Relaxed structures: ZrP2

A uniaxial stress strained ZrP2 along [010]. Positive strain is tensile. The atoms and the rest of the lattice relaxed, so that the only stress is the imposed one.

ZrP2 (Pnma), -0.5% uniaxial strain along [010], relaxed in PBEsol (VASP):
{"group": "Pnma", "cell": {"a": 6.428, "b": 3.463, "c": 8.738}, "sites": [["P", "4c", 0.0968, 0.75, 0.6421], ["P", "4c", 0.1123, 0.75, 0.0399], ["Zr", "4c", 0.2224, 0.75, 0.3365]]}

ZrP2 (Pnma), -1% uniaxial strain along [010], relaxed in PBEsol (VASP):
{"group": "Pnma", "cell": {"a": 6.435, "b": 3.446, "c": 8.748}, "sites": [["P", "4c", 0.0967, 0.75, 0.6419], ["P", "4c", 0.1124, 0.75, 0.0401], ["Zr", "4c", 0.2225, 0.75, 0.3365]]}

ZrP2 (Pnma), -1.5% uniaxial strain along [010], relaxed in PBEsol (VASP):
{"group": "Pnma", "cell": {"a": 6.442, "b": 3.428, "c": 8.759}, "sites": [["P", "4c", 0.0966, 0.75, 0.6417], ["P", "4c", 0.1125, 0.75, 0.0404], ["Zr", "4c", 0.2226, 0.75, 0.3365]]}

ZrP2 (Pnma), -1.5% uniaxial strain along [010], other dimensions held, relaxed in PBEsol (VASP):
{"group": "Pnma", "cell": {"a": 6.42, "b": 3.428, "c": 8.727}, "sites": [["P", "4c", 0.0967, 0.75, 0.6414], ["P", "4c", 0.1127, 0.75, 0.0402], ["Zr", "4c", 0.2228, 0.75, 0.3364]]}
